Relaxed structures: Mg6Ag5Sn

In Mg6Ag5Sn, one Sn atom in 4 was replaced by As, In or Sb. All runs used one cell of 48 atoms, in which the atoms and the lattice relaxed.

Mg6Ag5Sn (Immm), relaxed in r2SCAN (doubtful: the k-mesh, or the interpolation on it, may be too coarse):
{"group": "Immm", "cell": {"a": 4.624, "b": 6.978, "c": 13.999}, "sites": [["Ag", "2b", 0, 0.5, 0.5], ["Ag", "4i", 0, 0, 0.1668], ["Ag", "4j", 0, 0.5, 0.1639], ["Mg", "4g", 0, 0.2304, 0], ["Mg", "8l", 0, 0.2586, 0.3282], ["Sn", "2c", 0, 0, 0.5]]}

Mg6Ag5Sn (Immm), relaxed in PBEsol (doubtful: the k-mesh, or the interpolation on it, may be too coarse):
{"group": "Immm", "cell": {"a": 4.603, "b": 6.935, "c": 13.898}, "sites": [["Ag", "2b", 0, 0.5, 0.5], ["Ag", "4i", 0, 0, 0.1672], ["Ag", "4j", 0, 0.5, 0.1628], ["Mg", "4g", 0, 0.2296, 0], ["Mg", "8l", 0, 0.2591, 0.3279], ["Sn", "2c", 0, 0, 0.5]]}

Mg6Ag5Sn (Immm), relaxed in HSE06 (doubtful: the k-mesh, or the interpolation on it, may be too coarse):
{"group": "Immm", "cell": {"a": 4.65, "b": 7.02, "c": 14.105}, "sites": [["Ag", "2b", 0, 0.5, 0.5], ["Ag", "4i", 0, 0, 0.1664], ["Ag", "4j", 0, 0.5, 0.1635], ["Mg", "4g", 0, 0.2312, 0], ["Mg", "8l", 0, 0.2583, 0.3281], ["Sn", "2c", 0, 0, 0.5]]}

Mg6Ag5Sn (Immm), relaxed in HSE03 (doubtful: the k-mesh, or the interpolation on it, may be too coarse):
{"group": "Immm", "cell": {"a": 4.656, "b": 7.025, "c": 14.115}, "sites": [["Ag", "2b", 0, 0.5, 0.5], ["Ag", "4i", 0, 0, 0.1666], ["Ag", "4j", 0, 0.5, 0.1636], ["Mg", "4g", 0, 0.2311, 0], ["Mg", "8l", 0, 0.2584, 0.3281], ["Sn", "2c", 0, 0, 0.5]]}

As substituting for Sn in Mg6Ag5Sn (Immm), 1 in 4, relaxed in r2SCAN (doubtful: the k-mesh, or the interpolation on it, may be too coarse):
{"group": "Fmmm", "cell": {"a": 9.369, "b": 13.505, "c": 28.331}, "sites": [["Ag", "8d", 0.25, 0, 0.25], ["Ag", "8h", 0, 0.2386, 0.5], ["Ag", "8i", 0, 0, 0.1658], ["Ag", "8i", 0, 0, 0.3329], ["Ag", "16j", 0.25, 0.25, 0.0816], ["Ag", "16m", 0, 0.2483, 0.1675], ["Ag", "16n", 0.2437, 0, 0.4163], ["As", "4a", 0, 0, 0], ["Mg", "16m", 0, 0.1165, 0.2497], ["Mg", "16m", 0, 0.1254, 0.0832], ["Mg", "16m", 0, 0.1299, 0.4134], ["Mg", "16o", 0.2377, 0.1291, 0], ["Mg", "32p", 0.2494, 0.1222, 0.1638], ["Sn", "4b", 0, 0, 0.5], ["Sn", "8f", 0.25, 0.25, 0.25]]}

As substituting for Sn in Mg6Ag5Sn (Immm), 1 in 4, relaxed in PBEsol (doubtful: the k-mesh, or the interpolation on it, may be too coarse):
{"group": "Fmmm", "cell": {"a": 9.348, "b": 13.371, "c": 28.187}, "sites": [["Ag", "8d", 0.25, 0, 0.25], ["Ag", "8h", 0, 0.2387, 0.5], ["Ag", "8i", 0, 0, 0.1658], ["Ag", "8i", 0, 0, 0.333], ["Ag", "16j", 0.25, 0.25, 0.0818], ["Ag", "16m", 0, 0.2483, 0.1681], ["Ag", "16n", 0.2448, 0, 0.4172], ["As", "4a", 0, 0, 0], ["Mg", "16m", 0, 0.1163, 0.2498], ["Mg", "16m", 0, 0.1258, 0.0835], ["Mg", "16m", 0, 0.1299, 0.4132], ["Mg", "16o", 0.2379, 0.1295, 0], ["Mg", "32p", 0.2494, 0.1219, 0.1636], ["Sn", "4b", 0, 0, 0.5], ["Sn", "8f", 0.25, 0.25, 0.25]]}

As substituting for Sn in Mg6Ag5Sn (Immm), 1 in 4, relaxed in HSE06 (doubtful: the k-mesh, or the interpolation on it, may be too coarse):
{"group": "Fmmm", "cell": {"a": 9.42, "b": 13.618, "c": 28.494}, "sites": [["Ag", "8d", 0.25, 0, 0.25], ["Ag", "8h", 0, 0.2383, 0.5], ["Ag", "8i", 0, 0, 0.1658], ["Ag", "8i", 0, 0, 0.3327], ["Ag", "16j", 0.25, 0.25, 0.0814], ["Ag", "16m", 0, 0.2484, 0.1678], ["Ag", "16n", 0.2441, 0, 0.4166], ["As", "4a", 0, 0, 0], ["Mg", "16m", 0, 0.1166, 0.2497], ["Mg", "16m", 0, 0.1255, 0.0831], ["Mg", "16m", 0, 0.1298, 0.4133], ["Mg", "16o", 0.2373, 0.1289, 0], ["Mg", "32p", 0.2493, 0.1222, 0.1638], ["Sn", "4b", 0, 0, 0.5], ["Sn", "8f", 0.25, 0.25, 0.25]]}

In substituting for Sn in Mg6Ag5Sn (Immm), 1 in 4, relaxed in r2SCAN (doubtful: the k-mesh, or the interpolation on it, may be too coarse):
{"group": "Fmmm", "cell": {"a": 9.349, "b": 13.656, "c": 28.23}, "sites": [["Ag", "8d", 0.25, 0, 0.25], ["Ag", "8h", 0, 0.2481, 0], ["Ag", "8i", 0, 0, 0.1673], ["Ag", "8i", 0, 0, 0.3334], ["Ag", "16j", 0.25, 0.25, 0.0832], ["Ag", "16m", 0, 0.2496, 0.1677], ["Ag", "16n", 0.2478, 0, 0.0812], ["In", "4a", 0, 0, 0], ["Mg", "16m", 0, 0.1162, 0.2502], ["Mg", "16m", 0, 0.1286, 0.0858], ["Mg", "16m", 0, 0.1288, 0.4142], ["Mg", "16o", 0.2498, 0.1335, 0.5], ["Mg", "32p", 0.2496, 0.1207, 0.3362], ["Sn", "4b", 0, 0, 0.5], ["Sn", "8f", 0.25, 0.25, 0.25]]}

In substituting for Sn in Mg6Ag5Sn (Immm), 1 in 4, relaxed in PBEsol (doubtful: the k-mesh, or the interpolation on it, may be too coarse):
{"group": "Fmmm", "cell": {"a": 9.318, "b": 13.544, "c": 28.068}, "sites": [["Ag", "8d", 0.25, 0, 0.25], ["Ag", "8h", 0, 0.2488, 0], ["Ag", "8i", 0, 0, 0.167], ["Ag", "8i", 0, 0, 0.3335], ["Ag", "16j", 0.25, 0.25, 0.0833], ["Ag", "16m", 0, 0.2497, 0.1684], ["Ag", "16n", 0.2482, 0, 0.0809], ["In", "4a", 0, 0, 0], ["Mg", "16m", 0, 0.1159, 0.2502], ["Mg", "16m", 0, 0.1289, 0.086], ["Mg", "16m", 0, 0.1291, 0.414], ["Mg", "16o", 0.2498, 0.1337, 0], ["Mg", "32p", 0.2497, 0.1205, 0.3363], ["Sn", "4b", 0, 0, 0.5], ["Sn", "8f", 0.25, 0.25, 0.25]]}

In substituting for Sn in Mg6Ag5Sn (Immm), 1 in 4, relaxed in HSE06 (doubtful: the k-mesh, or the interpolation on it, may be too coarse):
{"group": "Fmmm", "cell": {"a": 9.339, "b": 13.955, "c": 28.227}, "sites": [["Ag", "8d", 0.25, 0, 0.25], ["Ag", "8h", 0, 0.248, 0], ["Ag", "8i", 0, 0, 0.1673], ["Ag", "8i", 0, 0, 0.3335], ["Ag", "16j", 0.25, 0.25, 0.0833], ["Ag", "16m", 0, 0.2496, 0.1679], ["Ag", "16n", 0.248, 0, 0.0808], ["In", "4a", 0, 0, 0], ["Mg", "16m", 0, 0.1161, 0.2503], ["Mg", "16m", 0, 0.1287, 0.0858], ["Mg", "16m", 0, 0.1291, 0.4144], ["Mg", "16o", 0.2495, 0.1338, 0.5], ["Mg", "32p", 0.2497, 0.1205, 0.3361], ["Sn", "4b", 0, 0, 0.5], ["Sn", "8f", 0.25, 0.25, 0.25]]}

Sb substituting for Sn in Mg6Ag5Sn (Immm), 1 in 4, relaxed in r2SCAN (doubtful: two programs disagree under PBEsol):
{"group": "Fmmm", "cell": {"a": 9.276, "b": 13.898, "c": 28.098}, "sites": [["Ag", "8d", 0.25, 0, 0.25], ["Ag", "8h", 0, 0.2473, 0.5], ["Ag", "8i", 0, 0, 0.1661], ["Ag", "8i", 0, 0, 0.3331], ["Ag", "16j", 0.25, 0.25, 0.0831], ["Ag", "16m", 0, 0.2496, 0.3316], ["Ag", "16n", 0.2462, 0, 0.4167], ["Mg", "16m", 0, 0.1156, 0.2498], ["Mg", "16m", 0, 0.1296, 0.0863], ["Mg", "16m", 0, 0.1298, 0.4136], ["Mg", "16o", 0.2495, 0.1343, 0], ["Mg", "32p", 0.2498, 0.1214, 0.1642], ["Sb", "4a", 0, 0, 0], ["Sn", "4b", 0, 0, 0.5], ["Sn", "8f", 0.25, 0.25, 0.25]]}

Sb substituting for Sn in Mg6Ag5Sn (Immm), 1 in 4, relaxed in PBEsol (doubtful: two programs disagree under PBEsol):
{"group": "Fmmm", "cell": {"a": 9.223, "b": 13.842, "c": 27.867}, "sites": [["Ag", "8d", 0.25, 0, 0.25], ["Ag", "8h", 0, 0.2479, 0.5], ["Ag", "8i", 0, 0, 0.166], ["Ag", "8i", 0, 0, 0.3333], ["Ag", "16j", 0.25, 0.25, 0.0834], ["Ag", "16m", 0, 0.2497, 0.3312], ["Ag", "16n", 0.247, 0, 0.4175], ["Mg", "16m", 0, 0.1152, 0.2498], ["Mg", "16m", 0, 0.1299, 0.0864], ["Mg", "16m", 0, 0.1299, 0.4136], ["Mg", "16o", 0.2498, 0.1347, 0], ["Mg", "32p", 0.2498, 0.121, 0.1641], ["Sb", "4a", 0, 0, 0], ["Sn", "4b", 0, 0, 0.5], ["Sn", "8f", 0.25, 0.25, 0.25]]}

Sb substituting for Sn in Mg6Ag5Sn (Immm), 1 in 4, relaxed in HSE06 (doubtful: the k-mesh, or the interpolation on it, may be too coarse):
{"group": "Fmmm", "cell": {"a": 9.349, "b": 13.944, "c": 28.322}, "sites": [["Ag", "8d", 0.25, 0, 0.25], ["Ag", "8h", 0, 0.2471, 0.5], ["Ag", "8i", 0, 0, 0.1663], ["Ag", "8i", 0, 0, 0.3328], ["Ag", "16j", 0.25, 0.25, 0.0829], ["Ag", "16m", 0, 0.2496, 0.3314], ["Ag", "16n", 0.2464, 0, 0.417], ["Mg", "16m", 0, 0.1159, 0.2497], ["Mg", "16m", 0, 0.1295, 0.0862], ["Mg", "16m", 0, 0.1296, 0.4136], ["Mg", "16o", 0.2493, 0.134, 0], ["Mg", "32p", 0.2498, 0.1216, 0.1642], ["Sb", "4a", 0, 0, 0], ["Sn", "4b", 0, 0, 0.5], ["Sn", "8f", 0.25, 0.25, 0.25]]}

Sb substituting for Sn in Mg6Ag5Sn (Immm), 1 in 4, relaxed in HSE03 (doubtful: the k-mesh, or the interpolation on it, may be too coarse):
{"group": "Fmmm", "cell": {"a": 9.364, "b": 13.944, "c": 28.348}, "sites": [["Ag", "8d", 0.25, 0, 0.25], ["Ag", "8h", 0, 0.2471, 0.5], ["Ag", "8i", 0, 0, 0.1663], ["Ag", "8i", 0, 0, 0.3329], ["Ag", "16j", 0.25, 0.25, 0.0829], ["Ag", "16m", 0, 0.2497, 0.3314], ["Ag", "16n", 0.2464, 0, 0.417], ["Mg", "16m", 0, 0.1158, 0.2497], ["Mg", "16m", 0, 0.1295, 0.0862], ["Mg", "16m", 0, 0.1296, 0.4136], ["Mg", "16o", 0.2493, 0.134, 0], ["Mg", "32p", 0.2498, 0.1215, 0.1642], ["Sb", "4a", 0, 0, 0], ["Sn", "4b", 0, 0, 0.5], ["Sn", "8f", 0.25, 0.25, 0.25]]}
